Tetragonal Y4ScCu5 from first principles

The starting structure is a calculated one from the Alexandria database (agm003639939).

How was it computed?
We optimised the atoms and lattice with plane-wave r2SCAN in our DFT code, keeping the symmetry. We then ran the hybrid HSE06 (our DFT code) on the result. For comparison we relaxed it with PBEsol (our DFT code) and the machine-learned potential MACE-MPA-0.

Computing times, on virtual CPUs of a shared Intel Xeon server
Method | k-points | One run
r2SCAN (our DFT code) | 9×9×2 | 1.9 min on 1 CPU
r2SCAN (GPAW) | 9×9×2 | not given
PBEsol (our DFT code) | 9×9×2 | 72 s on 1 CPU
HSE06 (our DFT code) | 9×9×2 | 76 s on 6 CPUs
HSE12 (our DFT code) | 9×9×2 | 91 s on 6 CPUs
MACE-MPA-0 | n/a | under 1 s on 1 CPU
One run is the wall time to compute the 10-atom cell from scratch, at fixed geometry with those k-points, plus any analysis of its bands, orbitals and charges, which differs between methods.

HSE06 tends to make a metal's bands too wide and its moments too large, so a GGA is often nearer to measurement. The density of states is a broadened average over interpolated bands, and can be 20% or more from the value at the Fermi level itself.

Where are the atoms?
The crystal is tetragonal (P4/mmm). Its primitive cell in extended XYZ format, in Å:
10
Lattice="3.4253 0 0 0 3.4253 0 0 0 17.0207" pbc="T T T"
Sc 0 0 0
Cu 1.713 1.713 8.51
Cu 1.713 1.713 1.426
Cu 1.713 1.713 15.595
Cu 1.713 1.713 5.041
Cu 1.713 1.713 11.98
Y 0 0 3.287
Y 0 0 13.734
Y 0 0 6.77
Y 0 0 10.251

What is known of its stability?
At 0 K, PBEsol finds no imaginary vibration at the zone centre.

What does the calculation predict?
Property | Method and value
Formation energy (eV/atom) | r2SCAN gives −0.244, PBEsol gives −0.228, MACE-MPA-0 gives −0.244
Volume per atom (Å³) | r2SCAN gives 19.97, PBEsol gives 19.33, MACE-MPA-0 gives 20.54
Bulk modulus (GPa) | PBEsol gives 81, MACE-MPA-0 gives 73
Density of states at E_F (states/eV per atom) | r2SCAN gives 0.59, HSE06 gives 0.51, PBEsol gives 0.61
Shear modulus (GPa) | PBEsol gives 40, MACE-MPA-0 gives 37
Debye temperature from elasticity (K) | PBEsol gives 314, MACE-MPA-0 gives 306
Highest phonon at Γ (cm⁻¹) | PBEsol gives 222, MACE-MPA-0 gives 172

It has no band gap in r2SCAN. It has none in HSE06 or HSE12 either.